Relaxed structures: GaAlN2

In GaAlN2, every Al atom was replaced by In or Sb. Each began in the structure of GaAlN2, and the atoms and the lattice relaxed within its symmetry.

GaSbN2 (P3m1), held on the lattice of GaAlN2, relaxed in PBEsol (Quantum ESPRESSO):
{"group": "P3m1", "cell": {"a": 3.146, "c": 5.097}, "sites": [["Ga", "1b", "1/3", "2/3", 0.0297], ["N", "1a", 0, 0, 0.0612], ["N", "1b", "1/3", "2/3", 0.6755], ["Sb", "1a", 0, 0, 0.4836]]}
